Relaxed structures: Zn5S2Se3

In Zn5S2Se3, every Zn atom was replaced by Cd or Hg. Each began in the structure of Zn5S2Se3, and the atoms and the lattice relaxed within its symmetry.

Zn5S2Se3 (Imm2), relaxed in r2SCAN:
{"group": "Imm2", "cell": {"a": 3.927, "b": 19.64, "c": 5.552}, "sites": [["S", "4d", 0, 0.0982, 0.2511], ["Se", "2b", 0, 0.5, 0.249], ["Se", "4d", 0, 0.3002, 0.2492], ["Zn", "2a", 0, 0, 0.0103], ["Zn", "4d", 0, 0.1953, 0.009], ["Zn", "4d", 0, 0.3999, 0.986]]}

Zn5S2Se3 (Imm2), relaxed in PBEsol:
{"group": "Imm2", "cell": {"a": 3.904, "b": 19.525, "c": 5.52}, "sites": [["S", "4d", 0, 0.4019, 0.7487], ["Se", "2a", 0, 0, 0.7511], ["Se", "4d", 0, 0.1998, 0.7509], ["Zn", "2b", 0, 0.5, 0.9895], ["Zn", "4d", 0, 0.1001, 0.0144], ["Zn", "4d", 0, 0.3049, 0.9908]]}

Cd5S2Se3 (Imm2), relaxed in r2SCAN:
{"group": "Imm2", "cell": {"a": 4.264, "b": 21.328, "c": 6.027}, "sites": [["Cd", "2a", 0, 0, 0.9915], ["Cd", "4d", 0, 0.1957, 0.9915], ["Cd", "4d", 0, 0.3998, 0.0127], ["S", "4d", 0, 0.0982, 0.7484], ["Se", "2b", 0, 0.5, 0.7515], ["Se", "4d", 0, 0.3001, 0.751]]}

Cd5S2Se3 (Imm2), relaxed in PBEsol:
{"group": "Imm2", "cell": {"a": 4.227, "b": 21.141, "c": 5.975}, "sites": [["Cd", "2a", 0, 0, 0.9912], ["Cd", "4d", 0, 0.1955, 0.9914], ["Cd", "4d", 0, 0.3998, 0.0129], ["S", "4d", 0, 0.0981, 0.7482], ["Se", "2b", 0, 0.5, 0.7515], ["Se", "4d", 0, 0.3001, 0.7511]]}

Hg5S2Se3 (Imm2), relaxed in PBEsol:
{"group": "Imm2", "cell": {"a": 4.262, "b": 21.327, "c": 6.025}, "sites": [["Hg", "2a", 0, 0, 0.9924], ["Hg", "4d", 0, 0.1942, 0.9923], ["Hg", "4d", 0, 0.399, 0.0114], ["S", "4d", 0, 0.0979, 0.7473], ["Se", "2b", 0, 0.5, 0.7523], ["Se", "4d", 0, 0.2993, 0.7517]]}
